Relaxed structures: Ba3Ti2SnO9

A uniaxial stress strained Ba3Ti2SnO9 along [010]. Positive strain is tensile. Indices refer to the conventional cell of the ordered crystal (Cmm2). On the cubic axes of the simpler crystal in which Ti and Sn aren't told apart, [010] is of the type <110>. The atoms and the rest of the lattice relaxed, so that the only stress is the imposed one.

Ba3Ti2SnO9 (Cmm2), relaxed in PBEsol (GPAW):
{"group": "Cmm2", "cell": {"a": 5.676, "b": 17.032, "c": 4.1}, "sites": [["Ba", "2a", 0, 0, 0.9994], ["Ba", "4e", 0, 0.3314, 0.0044], ["O", "2b", 0, 0.5, 0.9916], ["O", "4c", 0.25, 0.25, 0.4869], ["O", "4e", 0, 0.1687, 0.9731], ["O", "8f", 0.2429, 0.0861, 0.4878], ["Sn", "2b", 0, 0.5, 0.4929], ["Ti", "4e", 0, 0.168, 0.5246]]}

Ba3Ti2SnO9 (Cmm2), relaxed in RPBE (SIESTA):
{"group": "Cmm2", "cell": {"a": 5.782, "b": 17.362, "c": 4.291}, "sites": [["Ba", "2a", 0, 0, 0.0052], ["Ba", "4e", 0, 0.3326, 0.0125], ["O", "2b", 0, 0.5, 0.9925], ["O", "4c", 0.25, 0.25, 0.4836], ["O", "4e", 0, 0.1696, 0.9569], ["O", "8f", 0.2412, 0.087, 0.4847], ["Sn", "2b", 0, 0.5, 0.4961], ["Ti", "4e", 0, 0.1692, 0.5373]]}

Ba3Ti2SnO9 (Cmm2), -1.2% uniaxial strain along [010], relaxed in r2SCAN (VASP):
{"group": "Cmm2", "cell": {"a": 5.706, "b": 16.888, "c": 4.144}, "sites": [["Ba", "2a", 0, 0, 0.0006], ["Ba", "4e", 0, 0.3316, 0.0054], ["O", "2b", 0, 0.5, 0.9921], ["O", "4c", 0.25, 0.25, 0.4863], ["O", "4e", 0, 0.1685, 0.9695], ["O", "8f", 0.2428, 0.086, 0.4877], ["Sn", "2b", 0, 0.5, 0.4938], ["Ti", "4e", 0, 0.168, 0.5269]]}

Ba3Ti2SnO9 (Cmm2), -1.2% uniaxial strain along [010], relaxed in PBEsol (GPAW):
{"group": "Cmm2", "cell": {"a": 5.688, "b": 16.828, "c": 4.121}, "sites": [["Ba", "2a", 0, 0, 0.0002], ["Ba", "4e", 0, 0.3316, 0.0051], ["O", "2b", 0, 0.5, 0.9915], ["O", "4c", 0.25, 0.25, 0.4864], ["O", "4e", 0, 0.1686, 0.9718], ["O", "8f", 0.2426, 0.0861, 0.4873], ["Sn", "2b", 0, 0.5, 0.4932], ["Ti", "4e", 0, 0.1681, 0.5263]]}

Ba3Ti2SnO9 (Cmm2), -1.2% uniaxial strain along [010], relaxed in RPBE (SIESTA):
{"group": "Cmm2", "cell": {"a": 5.789, "b": 17.152, "c": 4.318}, "sites": [["Ba", "2a", 0, 0, 0.0069], ["Ba", "4e", 0, 0.3326, 0.0137], ["O", "2b", 0, 0.5, 0.9922], ["O", "4c", 0.25, 0.25, 0.483], ["O", "4e", 0, 0.1693, 0.9556], ["O", "8f", 0.2409, 0.0869, 0.4839], ["Sn", "2b", 0, 0.5, 0.497], ["Ti", "4e", 0, 0.1692, 0.5384]]}

Ba3Ti2SnO9 (Cmm2), +1.2% uniaxial strain along [010], relaxed in r2SCAN (VASP):
{"group": "Cmm2", "cell": {"a": 5.687, "b": 17.298, "c": 4.102}, "sites": [["Ba", "2a", 0, 0, 0.999], ["Ba", "4e", 0, 0.3312, 0.0041], ["O", "2b", 0, 0.5, 0.9921], ["O", "4c", 0.25, 0.25, 0.4873], ["O", "4e", 0, 0.1687, 0.9719], ["O", "8f", 0.2432, 0.0861, 0.4885], ["Sn", "2b", 0, 0.5, 0.4932], ["Ti", "4e", 0, 0.1679, 0.5243]]}

Ba3Ti2SnO9 (Cmm2), +1.2% uniaxial strain along [010], relaxed in PBEsol (GPAW):
{"group": "Cmm2", "cell": {"a": 5.665, "b": 17.237, "c": 4.081}, "sites": [["Ba", "2a", 0, 0, 0.9987], ["Ba", "4e", 0, 0.3312, 0.0038], ["O", "2b", 0, 0.5, 0.9917], ["O", "4c", 0.25, 0.25, 0.4874], ["O", "4e", 0, 0.1689, 0.9742], ["O", "8f", 0.2431, 0.0862, 0.4882], ["Sn", "2b", 0, 0.5, 0.4928], ["Ti", "4e", 0, 0.168, 0.5232]]}

Ba3Ti2SnO9 (Cmm2), +1.2% uniaxial strain along [010], relaxed in RPBE (SIESTA):
{"group": "Cmm2", "cell": {"a": 5.776, "b": 17.569, "c": 4.269}, "sites": [["Ba", "2a", 0, 0, 0.0042], ["Ba", "4e", 0, 0.3325, 0.0118], ["O", "2b", 0, 0.5, 0.9926], ["O", "4c", 0.25, 0.25, 0.4839], ["O", "4e", 0, 0.1697, 0.9578], ["O", "8f", 0.2414, 0.0871, 0.4853], ["Sn", "2b", 0, 0.5, 0.4956], ["Ti", "4e", 0, 0.1693, 0.5364]]}

Ba3Ti2SnO9 (Cmm2), +2.4% uniaxial strain along [010], relaxed in r2SCAN (VASP):
{"group": "Cmm2", "cell": {"a": 5.679, "b": 17.503, "c": 4.083}, "sites": [["Ba", "2a", 0, 0, 0.9984], ["Ba", "4e", 0, 0.3311, 0.0036], ["O", "2b", 0, 0.5, 0.9921], ["O", "4c", 0.25, 0.25, 0.4877], ["O", "4e", 0, 0.1688, 0.973], ["O", "8f", 0.2434, 0.0862, 0.4888], ["Sn", "2b", 0, 0.5, 0.4931], ["Ti", "4e", 0, 0.1679, 0.523]]}

Ba3Ti2SnO9 (Cmm2), +2.4% uniaxial strain along [010], relaxed in PBEsol (GPAW):
{"group": "Cmm2", "cell": {"a": 5.656, "b": 17.441, "c": 4.063}, "sites": [["Ba", "2a", 0, 0, 0.9981], ["Ba", "4e", 0, 0.331, 0.0033], ["O", "2b", 0, 0.5, 0.9918], ["O", "4c", 0.25, 0.25, 0.4878], ["O", "4e", 0, 0.169, 0.9752], ["O", "8f", 0.2433, 0.0863, 0.4886], ["Sn", "2b", 0, 0.5, 0.4926], ["Ti", "4e", 0, 0.168, 0.5218]]}

Ba3Ti2SnO9 (Cmm2), +2.4% uniaxial strain along [010], relaxed in RPBE (SIESTA):
{"group": "Cmm2", "cell": {"a": 5.771, "b": 17.777, "c": 4.248}, "sites": [["Ba", "2a", 0, 0, 0.0033], ["Ba", "4e", 0, 0.3324, 0.0112], ["O", "2b", 0, 0.5, 0.9927], ["O", "4c", 0.25, 0.25, 0.4842], ["O", "4e", 0, 0.17, 0.9587], ["O", "8f", 0.2417, 0.0872, 0.4858], ["Sn", "2b", 0, 0.5, 0.4952], ["Ti", "4e", 0, 0.1693, 0.5354]]}

Ba3Ti2SnO9 (Cmm2), +2.4% uniaxial strain along [010], other dimensions held, relaxed in r2SCAN (VASP):
{"group": "Cmm2", "cell": {"a": 5.696, "b": 17.503, "c": 4.122}, "sites": [["Ba", "2a", 0, 0, 0.9995], ["Ba", "4e", 0, 0.3312, 0.0054], ["O", "2b", 0, 0.5, 0.9922], ["O", "4c", 0.25, 0.25, 0.4869], ["O", "4e", 0, 0.1688, 0.9693], ["O", "8f", 0.2434, 0.0862, 0.4883], ["Sn", "2b", 0, 0.5, 0.4934], ["Ti", "4e", 0, 0.1679, 0.526]]}

Ba3Ti2SnO9 (Cmm2), +2.4% uniaxial strain along [010], other dimensions held, relaxed in PBEsol (GPAW):
{"group": "Cmm2", "cell": {"a": 5.676, "b": 17.441, "c": 4.1}, "sites": [["Ba", "2a", 0, 0, 0.9992], ["Ba", "4e", 0, 0.3312, 0.0051], ["O", "2b", 0, 0.5, 0.9917], ["O", "4c", 0.25, 0.25, 0.487], ["O", "4e", 0, 0.169, 0.9716], ["O", "8f", 0.2432, 0.0863, 0.488], ["Sn", "2b", 0, 0.5, 0.4929], ["Ti", "4e", 0, 0.168, 0.525]]}

Ba3Ti2SnO9 (Cmm2), +2.4% uniaxial strain along [010], other dimensions held, relaxed in RPBE (SIESTA):
{"group": "Cmm2", "cell": {"a": 5.782, "b": 17.777, "c": 4.293}, "sites": [["Ba", "2a", 0, 0, 0.0051], ["Ba", "4e", 0, 0.3327, 0.0135], ["O", "2b", 0, 0.5, 0.9926], ["O", "4c", 0.25, 0.25, 0.4834], ["O", "4e", 0, 0.17, 0.9553], ["O", "8f", 0.2416, 0.0872, 0.4851], ["Sn", "2b", 0, 0.5, 0.4958], ["Ti", "4e", 0, 0.1695, 0.5374]]}
